Crystal record: SrPbZr2O6 (P4mm)

This crystal was derived from CaPbTi2O6 (P4mm; itself made from PbTiO3 by substitution) by replacing Ca by Sr, then replacing Ti by Zr.

Method
We optimised the atoms and lattice with plane-wave PBE in VASP, keeping the symmetry. We then ran mBJ (VASP) on the result. For comparison we relaxed it with the machine-learned potential MACE-MPA-0+D3(BJ).

Computing times, on virtual CPUs of a shared server
Method | k-points | One run
PBE (VASP) | 5×5×6 | 2.3 min on 1 CPU
mBJ (VASP) | 5×5×6 | 3.2 min on 2 CPUs
MACE-MPA-0+D3(BJ) | n/a | under 1 s on 1 CPU
One run is the wall time to compute the 10-atom cell from scratch, at fixed geometry with those k-points, plus any analysis of its bands, orbitals and charges, which differs between methods.

A machine-learned potential finds that this structure, once disturbed, distorts and gains at least 28 meV per atom. Spin-orbit coupling is left out of the properties listed below, though the crystal holds Pb.

Structure
The crystal is tetragonal (P4mm). Its primitive cell in POSCAR format:
SrPbZr2O6
1.0
5.8886 0 0
0 5.8886 0
0 0 4.2738
O Sr Zr Pb
6 1 2 1
Direct
0.7471 0.7471 0.5055
0.2529 0.7471 0.5055
0 0.5 0.9754
0.2529 0.2529 0.5055
0.7471 0.2529 0.5055
0.5 0 0.9754
0.5 0.5 0.9005
0 0.5 0.4435
0.5 0 0.4435
0 0 0.8592

Sr has 8 O at 2.66 to 2.96 Å; Zr has 6 O at 2.00 to 2.27 Å; Pb has 4 O at 2.59 Å.

Properties
Property | Method and value
Band gap (eV) | PBE gives 3.27, mBJ gives 4.01
Formation energy (eV/atom) | PBE gives −2.887, MACE-MPA-0+D3(BJ) gives −3.038
Volume per atom (Å³) | PBE gives 14.82, MACE-MPA-0+D3(BJ) gives 14.76
Harmonic-mean electron mass (m_e) | PBE gives 0.665
Harmonic-mean hole mass (m_e) | PBE gives 0.64

In PBE the gap is indirect; the valence edge is mainly O p and Pb s; the conduction edge is mainly Zr d.

Stability
At 0 K, MACE-MPA-0+D3(BJ) finds it unstable, with imaginary vibration at the zone centre (down to 86i cm⁻¹).